Relaxed structures: WGeAs

Films of WGeAs with (010) faces were cut to different thicknesses. Each has the bulk's composition, and bare surfaces. Indices refer to the conventional cell of the ordered crystal (C2/m). The in-plane lattice was held at the bulk's, and all atoms relaxed.

The (010) surface of WGeAs (C2/m), 4.9 Å film, relaxed in r2SCAN:
18
Lattice="8.5485 -0.0258 0 -2.7276 7.1872 0 0 0 16.259" pbc="T T F"
As 5.145 0.931 6.282
As 0.676 6.23 6.282
Ge 0.355 1.581 6.734
Ge 5.465 5.581 6.734
W 4.142 3.305 6.824
W 1.679 3.857 6.824
W 7.019 0.481 8.13
Ge 2.747 1.641 8.13
As 6.265 2.815 8.13
As -0.444 4.346 8.13
Ge 3.073 5.52 8.13
W -1.198 6.681 8.13
W 4.142 3.305 9.435
W 1.679 3.857 9.435
Ge 0.355 1.581 9.525
Ge 5.465 5.581 9.525
As 5.145 0.931 9.977
As 0.676 6.23 9.977

The (010) surface of WGeAs (C2/m), 4.9 Å film, relaxed in PBEsol:
18
Lattice="8.5354 -0.0008 0 -2.7026 7.1471 0 0 0 16.259" pbc="T T F"
As 5.135 0.953 6.306
As 0.698 6.193 6.306
Ge 0.352 1.569 6.736
Ge 5.481 5.577 6.736
W 4.141 3.317 6.826
W 1.692 3.829 6.826
W 7.007 0.502 8.13
Ge 2.794 1.608 8.13
As 6.254 2.835 8.13
As -0.421 4.311 8.13
Ge 3.039 5.539 8.13
W -1.174 6.645 8.13
W 4.141 3.317 9.433
W 1.692 3.829 9.433
Ge 0.352 1.569 9.523
Ge 5.481 5.577 9.523
As 5.135 0.953 9.953
As 0.698 6.193 9.953

The (010) surface of WGeAs (C2/m), 6.5 Å film, relaxed in r2SCAN:
24
Lattice="8.5485 -0.0258 0 -2.7276 7.1872 0 0 0 17.8885" pbc="T T F"
As 5.169 0.911 6.339
As 0.652 6.25 6.339
Ge 0.408 1.72 6.621
Ge 5.413 5.441 6.621
W 4.208 3.242 6.702
W 1.613 3.92 6.702
W 7.152 0.375 8.079
As 6.225 2.796 8.13
As -0.404 4.366 8.13
W -1.332 6.786 8.079
Ge 2.571 1.975 8.182
Ge 3.25 5.186 8.182
Ge 0.339 1.605 9.707
Ge 5.481 5.556 9.707
As 5.234 0.759 9.758
W 4.307 3.18 9.81
W 1.514 3.982 9.81
As 0.587 6.402 9.758
W 7.251 0.313 11.186
W -1.43 6.848 11.186
Ge 2.503 1.861 11.267
Ge 3.318 5.301 11.267
As 6.29 2.643 11.55
As -0.469 4.518 11.55

The (010) surface of WGeAs (C2/m), 6.5 Å film, relaxed in PBEsol:
24
Lattice="8.5354 -0.0008 0 -2.7026 7.1471 0 0 0 17.8885" pbc="T T F"
As 5.159 0.928 6.383
As 0.674 6.218 6.383
Ge 0.382 1.712 6.664
W 4.201 3.256 6.733
W 1.632 3.89 6.733
Ge 5.451 5.435 6.664
W 7.141 0.393 8.093
As 6.232 2.796 8.133
As -0.399 4.35 8.133
W -1.309 6.753 8.093
Ge 2.603 1.936 8.199
Ge 3.229 5.211 8.199
Ge 0.313 1.638 9.69
Ge 5.52 5.509 9.69
As 5.22 0.776 9.755
W 4.31 3.18 9.795
W 1.522 3.967 9.795
As 0.613 6.37 9.755
W 7.251 0.316 11.155
Ge 2.534 1.861 11.225
Ge 3.298 5.285 11.225
W -1.418 6.83 11.155
As 6.293 2.644 11.506
As -0.46 4.502 11.506

The (010) surface of WGeAs (C2/m), 8.1 Å film, relaxed in r2SCAN:
30
Lattice="8.5485 -0.0258 0 -2.7276 7.1872 0 0 0 19.518" pbc="T T F"
As 5.159 0.901 6.331
As 0.662 6.261 6.331
Ge 0.425 1.68 6.612
Ge 5.396 5.482 6.612
W 4.209 3.244 6.681
W 1.612 3.917 6.681
W 7.114 0.363 8.092
As 6.235 2.799 8.096
As -0.414 4.362 8.096
W -1.293 6.798 8.092
Ge 2.566 1.985 8.17
Ge 3.254 5.177 8.17
As 5.224 0.763 9.759
Ge 0.33 1.47 9.759
W 4.328 3.22 9.759
W 1.493 3.942 9.759
Ge 5.49 5.691 9.759
As 0.597 6.398 9.759
Ge 2.566 1.985 11.348
Ge 3.254 5.177 11.348
W 7.114 0.363 11.426
As 6.235 2.799 11.422
As -0.414 4.362 11.422
W -1.293 6.798 11.426
W 4.209 3.244 12.837
W 1.612 3.917 12.837
Ge 0.425 1.68 12.906
Ge 5.396 5.482 12.906
As 5.159 0.901 13.187
As 0.662 6.261 13.187

The (010) surface of WGeAs (C2/m), 8.1 Å film, relaxed in PBEsol:
30
Lattice="8.5354 -0.0008 0 -2.7026 7.1471 0 0 0 19.518" pbc="T T F"
As 5.151 0.921 6.384
As 0.682 6.225 6.384
Ge 0.369 1.677 6.674
W 4.203 3.263 6.701
W 1.63 3.883 6.701
Ge 5.464 5.469 6.674
W 7.1 0.387 8.12
As 6.229 2.808 8.117
As -0.396 4.338 8.117
W -1.267 6.759 8.12
Ge 2.602 1.949 8.177
Ge 3.231 5.198 8.177
As 5.203 0.791 9.759
Ge 0.325 1.494 9.759
W 4.318 3.235 9.759
W 1.515 3.911 9.759
Ge 5.508 5.653 9.759
As 0.63 6.355 9.759
Ge 2.602 1.949 11.341
Ge 3.231 5.198 11.341
W 7.1 0.387 11.398
As 6.229 2.808 11.401
As -0.396 4.338 11.401
W -1.267 6.759 11.398
Ge 0.369 1.677 12.844
W 4.203 3.263 12.817
W 1.63 3.883 12.817
Ge 5.464 5.469 12.844
As 5.151 0.921 13.134
As 0.682 6.225 13.134
